Computed properties of Sc3PtGa3Si2 (P-62m)

This crystal was built from Sc3NiGa3Si2 (P-62m) by replacing Ni by Pt.

How was it computed?
r2SCAN: meta-GGA DFT (our DFT code), gave the structure
PBEsol: plane-wave DFT (our DFT code), relaxed for itself

Computing times, on virtual CPUs of a shared AMD EPYC server
Method | k-points | One run
r2SCAN (our DFT code) | 6×6×8 | 68 s on 1 CPU
PBEsol (our DFT code) | 6×6×8 | 36 s on 1 CPU
r2SCAN-L (VASP) | 6×6×8 | not given
One run is the wall time to compute the 9-atom cell from scratch, at fixed geometry with those k-points, plus any analysis of its bands, orbitals and charges, which differs between methods.

The resistivity is only the part that phonons cause in a perfect, ordered crystal, by the Boltzmann equation with harmonic phonons and no thermal expansion. In tests, half of 74 compounds measured 1.1 to 2 times r2SCAN's value, or 1.2 to 2.1 times PBEsol's, in part from their defects. A quarter measured more, carbides often several times as much, and a few about a third less than was computed. Spin-orbit coupling is left out, and can matter with Pt: in tests with Ta, W, Re, Ir and Pt, leaving it out put the resistivity 4 to 36% low. The mean over directions is the inverse of the mean conductivity, and is near a polycrystal's value.

Where are the atoms?
The crystal is hexagonal (P-62m). Its primitive cell in POSCAR format:
Sc3PtGa3Si2
1.0
6.6023 0 0
-3.3012 5.7178 0
0 0 4.0333
Si Sc Pt Ga
2 3 1 3
Direct
0.3333 0.6667 0.5
0.6667 0.3333 0.5
0.4186 0 0
0.5814 0.5814 0
0 0.4186 0
0 0 0
0.7509 0 0.5
0.2491 0.2491 0.5
0 0.7509 0.5

What does the calculation predict?
Property | Method and value
Formation energy (eV/atom) | r2SCAN gives −0.845, PBEsol gives −0.841
Volume per atom (Å³) | r2SCAN gives 16.92, PBEsol gives 16.60
Resistivity from phonons at 300 K (mean over directions), in μΩ cm | r2SCAN gives 61.4, PBEsol gives 52.0
Bulk modulus (GPa) | PBEsol gives 118

It has no band gap in r2SCAN.

What is known of its stability?
At 0 K, r2SCAN finds no imaginary vibration in a supercell of 108 atoms.